Relaxed structures: GeSi2C3

In GeSi2C3, one Si atom in 8 (3-fold site) was replaced by P or Ga. All runs used one cell of 24 atoms, in which the atoms and the lattice relaxed.

GeSi2C3 (P3m1), relaxed in PBE (VASP):
{"group": "P3m1", "cell": {"a": 3.149, "c": 7.971}, "sites": [["C", "1a", 0, 0, 0.5555], ["C", "1c", "2/3", "1/3", 0.0347], ["C", "1c", "2/3", "1/3", 0.2387], ["Ge", "1b", "1/3", "2/3", 0.6474], ["Si", "1a", 0, 0, 0.3206], ["Si", "1b", "1/3", "2/3", 0.9531]]}

P substituting for Si (3-fold site) in GeSi2C3 (P3m1), 1 in 8, relaxed in PBE (VASP):
{"group": "P3m1", "cell": {"a": 6.273, "c": 7.981}, "sites": [["C", "1b", "1/3", "2/3", 0.4472], ["C", "1c", "2/3", "1/3", 0.7597], ["C", "1c", "2/3", "1/3", 0.9627], ["C", "3d", 0.1648, 0.3296, 0.963], ["C", "3d", 0.1659, 0.3317, 0.7623], ["C", "3d", 0.3342, 0.1671, 0.4435], ["Ge", "1a", 0, 0, 0.3586], ["Ge", "3d", 0.0014, 0.5007, 0.3514], ["P", "1a", 0, 0, 0.0473], ["Si", "1b", "1/3", "2/3", 0.682], ["Si", "3d", 0.3332, 0.1666, 0.6785], ["Si", "3d", 0.5017, 0.0034, 0.0489]]}

Ga substituting for Si (3-fold site) in GeSi2C3 (P3m1), 1 in 8, relaxed in PBE (VASP):
{"group": "P3m1", "cell": {"a": 6.314, "c": 8.03}, "sites": [["C", "1b", "1/3", "2/3", 0.4424], ["C", "1c", "2/3", "1/3", 0.766], ["C", "1c", "2/3", "1/3", 0.9655], ["C", "3d", 0.1676, 0.3352, 0.7628], ["C", "3d", 0.173, 0.346, 0.9577], ["C", "3d", 0.3354, 0.1677, 0.448], ["Ga", "1a", 0, 0, 0.0565], ["Ge", "1a", 0, 0, 0.3579], ["Ge", "3d", 0.5005, 0.001, 0.3522], ["Si", "1b", "1/3", "2/3", 0.6741], ["Si", "3d", 0.0023, 0.5012, 0.0453], ["Si", "3d", 0.3354, 0.1677, 0.6798]]}
